Relaxed structures: BiInO3

In BiInO3, one Bi atom in 8 was replaced by Ti or Ge. All runs used one cell of 40 atoms, in which the atoms and the lattice relaxed.

Ti substituting for Bi in BiInO3 (R3c), 1 in 8, spin-polarized, relaxed in r2SCAN:
{"group": "R3", "cell": {"a": 11.577, "c": 14.52}, "sites": [["Bi", "3a", 0, 0, 0.4993], ["Bi", "9b", 0.0003, 0.4981, 0.9982], ["Bi", "9b", 0.1626, 0.3365, 0.8277], ["In", "3a", 0, 0, 0.2155], ["In", "3a", 0, 0, 0.718], ["In", "9b", 0.007, 0.5025, 0.7152], ["In", "9b", 0.167, 0.8251, 0.5521], ["O", "9b", 0.0115, 0.8385, 0.9518], ["O", "9b", 0.0117, 0.7049, 0.4458], ["O", "9b", 0.0132, 0.144, 0.1084], ["O", "9b", 0.0155, 0.3103, 0.9423], ["O", "9b", 0.0168, 0.2126, 0.442], ["O", "9b", 0.0329, 0.8795, 0.6103], ["O", "9b", 0.1862, 0.0481, 0.7746], ["O", "9b", 0.189, 0.1419, 0.2742], ["Ti", "3a", 0, 0, 0.0074]]}

Ti substituting for Bi in BiInO3 (R3c), 1 in 8, spin-polarized, relaxed in PBEsol:
{"group": "R3", "cell": {"a": 11.54, "c": 14.52}, "sites": [["Bi", "3a", 0, 0, 0.4973], ["Bi", "9b", 0.0003, 0.4989, 0.9969], ["Bi", "9b", 0.1627, 0.3359, 0.8262], ["In", "3a", 0, 0, 0.217], ["In", "3a", 0, 0, 0.7175], ["In", "9b", 0.0074, 0.5021, 0.7155], ["In", "9b", 0.1676, 0.8254, 0.5522], ["O", "9b", 0.0102, 0.8436, 0.9524], ["O", "9b", 0.012, 0.1415, 0.1078], ["O", "9b", 0.0121, 0.7025, 0.4455], ["O", "9b", 0.0158, 0.3118, 0.9427], ["O", "9b", 0.0165, 0.2097, 0.4431], ["O", "9b", 0.0297, 0.8756, 0.6109], ["O", "9b", 0.1859, 0.0453, 0.7749], ["O", "9b", 0.1891, 0.7117, 0.9417], ["Ti", "3a", 0, 0, 0.0066]]}

Ti substituting for Bi in BiInO3 (R3c), 1 in 8, spin-polarized, relaxed in HSE06:
{"group": "R3", "cell": {"a": 11.558, "c": 14.609}, "sites": [["Bi", "3a", 0, 0, 0.5026], ["Bi", "9b", 0.0009, 0.4988, 0.0017], ["Bi", "9b", 0.162, 0.337, 0.8303], ["In", "3a", 0, 0, 0.2149], ["In", "3a", 0, 0, 0.7176], ["In", "9b", 0.0074, 0.5031, 0.7148], ["In", "9b", 0.1673, 0.825, 0.5523], ["O", "9b", 0.0118, 0.8372, 0.9514], ["O", "9b", 0.0125, 0.7075, 0.4445], ["O", "9b", 0.0131, 0.1443, 0.108], ["O", "9b", 0.0162, 0.2143, 0.4406], ["O", "9b", 0.0165, 0.3101, 0.9407], ["O", "9b", 0.0353, 0.8819, 0.6093], ["O", "9b", 0.1857, 0.0491, 0.7745], ["O", "9b", 0.1887, 0.1414, 0.273], ["Ti", "3a", 0, 0, 0.0096]]}

Ge substituting for Bi in BiInO3 (R3c), 1 in 8, spin-polarized, relaxed in r2SCAN:
{"group": "R3", "cell": {"a": 11.688, "c": 14.669}, "sites": [["Bi", "3a", 0, 0, 0.502], ["Bi", "9b", 0.0056, 0.5065, 0.5001], ["Bi", "9b", 0.1644, 0.3337, 0.3338], ["Ge", "3a", 0, 0, 0.0312], ["In", "3a", 0, 0, 0.2241], ["In", "3a", 0, 0, 0.7177], ["In", "9b", 0.0031, 0.503, 0.7145], ["In", "9b", 0.1658, 0.3356, 0.5507], ["O", "9b", 0.0151, 0.2139, 0.4417], ["O", "9b", 0.0173, 0.7123, 0.4427], ["O", "9b", 0.0182, 0.8064, 0.9396], ["O", "9b", 0.019, 0.3081, 0.9422], ["O", "9b", 0.0317, 0.1428, 0.1048], ["O", "9b", 0.0326, 0.882, 0.6094], ["O", "9b", 0.1834, 0.0442, 0.7758], ["O", "9b", 0.1842, 0.1405, 0.2756]]}

Ge substituting for Bi in BiInO3 (R3c), 1 in 8, spin-polarized, relaxed in PBEsol:
{"group": "R3", "cell": {"a": 11.623, "c": 14.601}, "sites": [["Bi", "3a", 0, 0, 0.4992], ["Bi", "9b", 0.0055, 0.5056, 0.4981], ["Bi", "9b", 0.1655, 0.3336, 0.3318], ["Ge", "3a", 0, 0, 0.0237], ["In", "3a", 0, 0, 0.2211], ["In", "3a", 0, 0, 0.7179], ["In", "9b", 0.0041, 0.502, 0.7153], ["In", "9b", 0.1671, 0.336, 0.5516], ["O", "9b", 0.0151, 0.7076, 0.4445], ["O", "9b", 0.0154, 0.21, 0.4431], ["O", "9b", 0.0177, 0.3119, 0.9431], ["O", "9b", 0.0183, 0.8148, 0.9416], ["O", "9b", 0.0227, 0.1407, 0.1038], ["O", "9b", 0.0281, 0.8773, 0.6105], ["O", "9b", 0.1842, 0.043, 0.7763], ["O", "9b", 0.1848, 0.1429, 0.2757]]}

Ge substituting for Bi in BiInO3 (R3c), 1 in 8, spin-polarized, relaxed in HSE06:
{"group": "R3", "cell": {"a": 11.694, "c": 14.831}, "sites": [["Bi", "3a", 0, 0, 0.506], ["Bi", "9b", 0.0049, 0.5059, 0.5038], ["Bi", "9b", 0.1644, 0.3337, 0.3379], ["Ge", "3a", 0, 0, 0.0347], ["In", "3a", 0, 0, 0.2245], ["In", "3a", 0, 0, 0.7173], ["In", "9b", 0.0029, 0.5034, 0.7138], ["In", "9b", 0.1654, 0.3354, 0.5502], ["O", "9b", 0.0147, 0.2168, 0.4401], ["O", "9b", 0.0175, 0.802, 0.9388], ["O", "9b", 0.018, 0.716, 0.4411], ["O", "9b", 0.0199, 0.3054, 0.9406], ["O", "9b", 0.0351, 0.1439, 0.1046], ["O", "9b", 0.0362, 0.8855, 0.6083], ["O", "9b", 0.1832, 0.0465, 0.775], ["O", "9b", 0.1841, 0.1384, 0.2743]]}
